Relaxed structures: Y5RhPd4

Films of Y5RhPd4 with (101) faces were cut to different thicknesses. Each has the bulk's composition, and bare surfaces. Indices refer to the conventional cell of the ordered crystal (P4/mmm). On the cubic axes of the simpler crystal in which Rh and Pd aren't told apart, (101) is of the type {510}. The in-plane lattice was held at the bulk's, and all atoms relaxed.

Y5RhPd4 (P4/mmm), relaxed in r2SCAN+rVV10:
{"group": "P4/mmm", "cell": {"a": 3.471, "c": 17.293}, "sites": [["Pd", "2h", 0.5, 0.5, 0.1013], ["Pd", "2h", 0.5, 0.5, 0.3026], ["Rh", "1d", 0.5, 0.5, 0.5], ["Y", "1a", 0, 0, 0], ["Y", "2g", 0, 0, 0.2021], ["Y", "2g", 0, 0, 0.4033]]}

The (101) surface of Y5RhPd4 (P4/mmm), 6.8 Å film, relaxed in r2SCAN:
20
Lattice="17.7199 0 0 0 3.4858 0 0 0 19.1112" pbc="T T F"
Y 9.793 0 6.853
Pd 1.327 1.743 6.861
Pd 4.364 1.743 7.053
Y 13.436 0 7.19
Y 17.072 0 7.885
Rh 8.59 1.743 8.415
Y 6.228 0 8.511
Pd 11.551 1.743 8.46
Y 2.771 0 8.583
Pd 14.936 1.743 9.037
Pd 0.731 1.743 10.074
Y 12.896 0 10.528
Y 9.439 0 10.6
Pd 4.116 1.743 10.651
Rh 7.076 1.743 10.696
Y 16.315 0 11.226
Y 2.231 0 11.921
Pd 11.302 1.743 12.058
Y 5.874 0 12.258
Pd 14.34 1.743 12.25

The (101) surface of Y5RhPd4 (P4/mmm), 6.8 Å film, relaxed in PBEsol:
20
Lattice="17.5525 0 0 0 3.4495 0 0 0 19.1112" pbc="T T F"
Y 9.715 0 6.865
Pd 1.304 1.725 6.886
Pd 4.319 1.725 7.075
Y 13.304 0 7.236
Y 16.893 0 7.891
Rh 8.521 1.725 8.429
Y 6.161 0 8.526
Pd 11.427 1.725 8.507
Y 2.738 0 8.579
Pd 14.797 1.725 9.076
Pd 0.722 1.725 10.035
Y 12.781 0 10.532
Y 9.358 0 10.585
Pd 4.092 1.725 10.604
Rh 6.998 1.725 10.683
Y 16.178 0 11.221
Y 2.215 0 11.875
Pd 11.199 1.725 12.036
Y 5.804 0 12.246
Pd 14.215 1.725 12.225

The (101) surface of Y5RhPd4 (P4/mmm), 6.8 Å film, relaxed in r2SCAN+rVV10:
20
Lattice="17.6377 0 0 0 3.4708 0 0 0 19.1112" pbc="T T F"
Y 9.745 0 6.846
Pd 1.328 1.735 6.87
Pd 4.341 1.735 7.057
Y 13.371 0 7.195
Y 16.986 0 7.883
Rh 8.55 1.735 8.416
Y 6.195 0 8.515
Pd 11.485 1.735 8.476
Y 2.757 0 8.592
Pd 14.87 1.735 9.052
Pd 0.724 1.735 10.059
Y 12.838 0 10.519
Y 9.399 0 10.597
Pd 4.109 1.735 10.635
Rh 7.044 1.735 10.695
Y 16.246 0 11.228
Y 2.223 0 11.916
Pd 11.253 1.735 12.055
Pd 14.266 1.735 12.241
Y 5.849 0 12.265

The (101) surface of Y5RhPd4 (P4/mmm), 10.1 Å film, relaxed in r2SCAN:
30
Lattice="17.7199 0 0 0 3.4858 0 0 0 22.4934" pbc="T T F"
Pd 1.132 1.743 6.61
Y 9.726 0 6.752
Pd 4.717 1.743 7.235
Y 13.357 0 7.276
Y 16.96 0 7.792
Y 2.704 0 8.261
Rh 8.422 1.743 8.271
Pd 11.48 1.743 8.483
Y 6.257 0 8.902
Pd 14.868 1.743 9.04
Pd 0.648 1.743 9.78
Y 9.54 0 10.249
Pd 4.048 1.743 10.233
Y 12.927 0 10.702
Y 16.351 0 11.247
Rh 7.491 1.743 11.247
Y 2.055 0 11.791
Y 5.442 0 12.245
Pd 10.934 1.743 12.26
Pd 14.335 1.743 12.713
Pd 0.114 1.743 13.454
Y 8.725 0 13.592
Pd 3.503 1.743 14.011
Y 12.278 0 14.232
Rh 6.561 1.743 14.223
Y 15.743 0 14.702
Y 1.626 0 15.218
Pd 10.265 1.743 15.258
Y 5.256 0 15.741
Pd 13.85 1.743 15.883

The (101) surface of Y5RhPd4 (P4/mmm), 10.1 Å film, relaxed in PBEsol:
30
Lattice="17.5525 0 0 0 3.4495 0 0 0 22.4934" pbc="T T F"
Pd 1.097 1.725 6.663
Y 9.647 0 6.785
Y 13.23 0 7.32
Pd 4.684 1.725 7.29
Y 16.781 0 7.829
Y 2.671 0 8.277
Rh 8.358 1.725 8.31
Pd 11.369 1.725 8.524
Y 6.2 0 8.939
Pd 14.709 1.725 9.101
Pd 0.637 1.725 9.787
Pd 4.001 1.725 10.234
Y 9.461 0 10.259
Y 12.8 0 10.718
Y 16.197 0 11.247
Rh 7.42 1.725 11.247
Y 2.041 0 11.776
Y 5.38 0 12.234
Pd 10.839 1.725 12.259
Pd 14.204 1.725 12.707
Pd 0.132 1.725 13.393
Y 8.641 0 13.554
Pd 3.472 1.725 13.97
Y 12.17 0 14.216
Rh 6.483 1.725 14.184
Y 15.613 0 14.665
Y 1.611 0 15.173
Pd 10.157 1.725 15.204
Y 5.194 0 15.708
Pd 13.744 1.725 15.83

The (101) surface of Y5RhPd4 (P4/mmm), 10.1 Å film, relaxed in r2SCAN+rVV10:
30
Lattice="17.6377 0 0 0 3.4708 0 0 0 22.4934" pbc="T T F"
Pd 1.143 1.735 6.63
Y 9.677 0 6.75
Y 13.296 0 7.279
Pd 4.705 1.735 7.255
Y 16.88 0 7.799
Y 2.695 0 8.282
Rh 8.373 1.735 8.273
Pd 11.421 1.735 8.493
Y 6.225 0 8.927
Pd 14.802 1.735 9.056
Pd 0.647 1.735 9.785
Y 9.502 0 10.24
Pd 4.032 1.735 10.249
Y 12.869 0 10.697
Y 16.275 0 11.247
Rh 7.456 1.735 11.247
Y 2.044 0 11.796
Pd 10.881 1.735 12.245
Y 5.411 0 12.253
Pd 14.266 1.735 12.708
Pd 0.111 1.735 13.437
Y 8.688 0 13.566
Pd 3.492 1.735 14
Y 12.218 0 14.212
Rh 6.54 1.735 14.22
Y 15.67 0 14.695
Y 1.617 0 15.215
Pd 10.208 1.735 15.239
Y 5.236 0 15.743
Pd 13.77 1.735 15.863

The (101) surface of Y5RhPd4 (P4/mmm), 13.5 Å film, relaxed in r2SCAN:
40
Lattice="17.7199 0 0 0 3.4858 0 0 0 25.8756" pbc="T T F"
Y 9.641 0 6.704
Pd 1.191 1.743 6.651
Y 13.32 0 7.228
Pd 4.802 1.743 7.343
Y 16.968 0 7.744
Rh 8.329 1.743 8.245
Y 2.75 0 8.312
Pd 11.407 1.743 8.395
Pd 14.868 1.743 8.997
Y 6.226 0 9.068
Pd 0.634 1.743 9.714
Y 9.538 0 10.149
Pd 4.077 1.743 10.393
Y 12.913 0 10.613
Y 16.321 0 11.177
Rh 7.5 1.743 11.314
Y 2.009 0 11.76
Pd 10.963 1.743 12.153
Y 5.505 0 12.437
Pd 14.329 1.743 12.599
Pd 17.689 1.743 13.277
Y 8.793 0 13.439
Pd 3.335 1.743 13.723
Y 12.289 0 14.116
Rh 6.798 1.743 14.562
Y 15.697 0 14.698
Y 1.385 0 15.262
Pd 10.221 1.743 15.482
Y 4.76 0 15.726
Pd 13.664 1.743 16.162
Y 8.072 0 16.808
Pd 17.15 1.743 16.878
Pd 2.891 1.743 17.481
Y 11.548 0 17.563
Rh 5.969 1.743 17.631
Y 15.05 0 18.132
Pd 9.496 1.743 18.533
Y 0.978 0 18.648
Y 4.657 0 19.172
Pd 13.107 1.743 19.225

The (101) surface of Y5RhPd4 (P4/mmm), 13.5 Å film, relaxed in PBEsol:
40
Lattice="17.5525 0 0 0 3.4495 0 0 0 25.8756" pbc="T T F"
Pd 1.173 1.725 6.727
Y 9.55 0 6.757
Y 13.192 0 7.281
Pd 4.762 1.725 7.415
Y 16.792 0 7.787
Rh 8.261 1.725 8.308
Y 2.722 0 8.36
Pd 11.295 1.725 8.442
Y 6.168 0 9.123
Pd 14.715 1.725 9.063
Pd 0.614 1.725 9.734
Y 9.458 0 10.182
Pd 4.035 1.725 10.429
Y 12.789 0 10.634
Y 16.165 0 11.193
Rh 7.429 1.725 11.334
Y 1.98 0 11.765
Pd 10.872 1.725 12.176
Y 5.448 0 12.451
Pd 14.195 1.725 12.603
Pd 17.521 1.725 13.273
Y 8.715 0 13.425
Pd 3.291 1.725 13.7
Y 12.183 0 14.111
Rh 6.734 1.725 14.542
Y 15.551 0 14.683
Y 1.374 0 15.242
Pd 10.128 1.725 15.447
Y 4.705 0 15.694
Pd 13.548 1.725 16.142
Y 7.995 0 16.753
Pd 17 1.725 16.813
Pd 2.868 1.725 17.433
Y 11.441 0 17.515
Rh 5.902 1.725 17.568
Y 14.923 0 18.088
Pd 9.4 1.725 18.461
Y 0.971 0 18.595
Y 4.613 0 19.119
Pd 12.99 1.725 19.148

The (101) surface of Y5RhPd4 (P4/mmm), 13.5 Å film, relaxed in r2SCAN+rVV10:
40
Lattice="17.6377 0 0 0 3.4708 0 0 0 25.8756" pbc="T T F"
Y 9.591 0 6.712
Pd 1.202 1.735 6.675
Y 13.26 0 7.237
Pd 4.791 1.735 7.367
Y 16.889 0 7.754
Y 2.742 0 8.338
Rh 8.277 1.735 8.256
Pd 11.349 1.735 8.413
Pd 14.803 1.735 9.02
Y 6.194 0 9.098
Pd 0.632 1.735 9.724
Y 9.498 0 10.152
Pd 4.057 1.735 10.416
Y 12.853 0 10.614
Y 16.245 0 11.182
Rh 7.466 1.735 11.321
Y 1.994 0 11.769
Pd 10.911 1.735 12.152
Y 5.475 0 12.449
Pd 14.262 1.735 12.598
Pd 17.607 1.735 13.277
Y 8.757 0 13.426
Pd 3.32 1.735 13.724
Y 12.238 0 14.107
Rh 6.766 1.735 14.555
Y 15.625 0 14.694
Y 1.379 0 15.262
Pd 10.175 1.735 15.459
Y 4.734 0 15.724
Pd 13.6 1.735 16.152
Y 8.037 0 16.778
Pd 17.066 1.735 16.855
Y 11.49 0 17.538
Pd 2.882 1.735 17.462
Rh 5.955 1.735 17.62
Y 14.98 0 18.122
Pd 9.441 1.735 18.509
Y 0.972 0 18.638
Y 4.641 0 19.164
Pd 13.029 1.735 19.201
